Relaxed structures: Pd4Au5

Films of Pd4Au5 were cut with (001) or (010) faces. Each has the bulk's composition, and bare surfaces. Indices refer to the conventional cell of the ordered crystal (Immm). On the cubic axes of the simpler crystal in which Pd and Au aren't told apart, (001) is of the type {100} and (010) is of the type {110}. The in-plane lattice was held at the bulk's, and all atoms relaxed.

Pd4Au5 (Immm), relaxed in PBEsol:
{"group": "Immm", "cell": {"a": 2.836, "b": 8.477, "c": 11.875}, "sites": [["Au", "2a", 0, 0, 0], ["Au", "4g", 0, 0.331, 0], ["Au", "4i", 0, 0, 0.3284], ["Pd", "8l", 0, 0.3325, 0.3327]]}

The (001) surface of Pd4Au5 (Immm), 11.9 Å film, relaxed in r2SCAN:
18
Lattice="2.8755 0 0 0 8.5713 0 0 0 23.0126" pbc="T T F"
Au 0 0 6.452
Pd 0 2.862 6.579
Pd 0 5.709 6.579
Au 1.438 1.445 8.517
Au 1.438 4.286 8.539
Au 1.438 7.127 8.517
Pd 0 2.848 10.522
Pd 0 5.724 10.522
Au 0 0 10.576
Au 1.438 4.286 12.437
Pd 1.438 1.438 12.49
Pd 1.438 7.133 12.49
Au 0 0 14.474
Au 0 2.841 14.496
Au 0 5.73 14.496
Pd 1.438 1.423 16.434
Pd 1.438 7.148 16.434
Au 1.438 4.286 16.561

The (001) surface of Pd4Au5 (Immm), 11.9 Å film, relaxed in PBEsol:
18
Lattice="2.8361 0 0 0 8.4778 0 0 0 23.0126" pbc="T T F"
Au 0 0 6.477
Pd 0 2.839 6.599
Pd 0 5.639 6.599
Au 1.418 1.428 8.526
Au 1.418 7.05 8.526
Au 1.418 4.239 8.555
Pd 0 2.818 10.53
Pd 0 5.66 10.53
Au 0 0 10.571
Au 1.418 4.239 12.442
Pd 1.418 1.421 12.482
Pd 1.418 7.057 12.482
Au 0 0 14.457
Au 0 2.811 14.487
Au 0 5.667 14.487
Pd 1.418 1.4 16.413
Pd 1.418 7.078 16.413
Au 1.418 4.239 16.535

The (010) surface of Pd4Au5 (Immm), 8.5 Å film, relaxed in r2SCAN:
18
Lattice="11.9192 0 0 0 2.8755 0 0 0 20.1019" pbc="T T F"
Au 0 0 6.484
Pd 3.964 0 6.586
Pd 7.955 0 6.586
Au 5.96 1.438 7.824
Au 2.005 1.438 7.868
Au 9.914 1.438 7.868
Pd 3.949 0 9.33
Pd 7.97 0 9.33
Au 0 0 9.409
Au 5.96 1.438 10.693
Pd 2.011 1.438 10.771
Pd 9.908 1.438 10.771
Au 3.955 0 12.234
Au 7.965 0 12.234
Au 0 0 12.278
Pd 1.995 1.438 13.516
Pd 9.924 1.438 13.516
Au 5.96 1.438 13.618

The (010) surface of Pd4Au5 (Immm), 8.5 Å film, relaxed in PBEsol:
18
Lattice="11.8742 0 0 0 2.8361 0 0 0 20.1019" pbc="T T F"
Au 0 0 6.524
Pd 3.952 0 6.633
Pd 7.922 0 6.633
Au 1.993 1.418 7.89
Au 5.937 1.418 7.858
Au 9.882 1.418 7.89
Pd 3.932 0 9.342
Pd 7.943 0 9.342
Au 0 0 9.41
Au 5.937 1.418 10.692
Pd 2.005 1.418 10.76
Pd 9.869 1.418 10.76
Au 0 0 12.244
Au 3.945 0 12.212
Au 7.93 0 12.212
Pd 1.985 1.418 13.469
Pd 9.889 1.418 13.469
Au 5.937 1.418 13.578
